Crystal record: MgAg4Zn2Ga (P4/mmm)

MgAg4Zn2Ga was modelled from MgPd4Zn2Ga (P4/mmm) by replacing Pd by Ag.

We optimised the atoms and lattice with plane-wave r2SCAN, keeping the symmetry. For comparison we relaxed it with the hybrid HSE06, PBEsol and the machine-learned potential MACE-MPA-0.

Computing times, on virtual CPUs of a shared AMD EPYC server
Method | k-points | One run
r2SCAN | 10×10×6 | 93 s on 1 CPU
PBEsol | 10×10×6 | 56 s on 1 CPU
r2SCAN+SOC | 10×10×6 | 86 s on 2 CPUs
HSE06 | 8×8×5 | 38 s on 8 CPUs
MACE-MPA-0 | n/a | under 1 s on 1 CPU
One run is the wall time to compute the 8-atom cell from scratch, at fixed geometry with those k-points, plus any analysis of its bands, orbitals and charges, which differs between methods.

HSE06 tends to make a metal's bands too wide and its moments too large, so a GGA is often nearer to measurement. The density of states is a broadened average over interpolated bands, and can be 20% or more from the value at the Fermi level itself.

The crystal is tetragonal (P4/mmm). Its primitive cell in POSCAR format:
MgAg4Zn2Ga
1.0
4.3361 0 0
0 4.3361 0
0 0 6.9364
Mg Zn Ga Ag
1 2 1 4
Direct
0 0 0
0 0 0.5
0.5 0.5 0
0.5 0.5 0.5
0 0.5 0.256
0 0.5 0.744
0.5 0 0.256
0.5 0 0.744

At 0 K, PBEsol finds no imaginary vibration at the zone centre.

Property | r2SCAN | HSE06 | PBEsol | MACE-MPA-0
Formation energy (eV/atom) | −0.047 | −0.087 | −0.097 | −0.087
Volume per atom (Å³) | 16.30 | 16.70 | 15.94 | 16.93
Bulk modulus (GPa) | n/a | n/a | 98 | 75
Density of states at E_F (states/eV per atom) | 0.23 | 0.21 | 0.24 | n/a
Highest phonon at Γ (cm⁻¹) | n/a | 239 | 254 | 230

It has no band gap in r2SCAN. It has none in HSE06 either.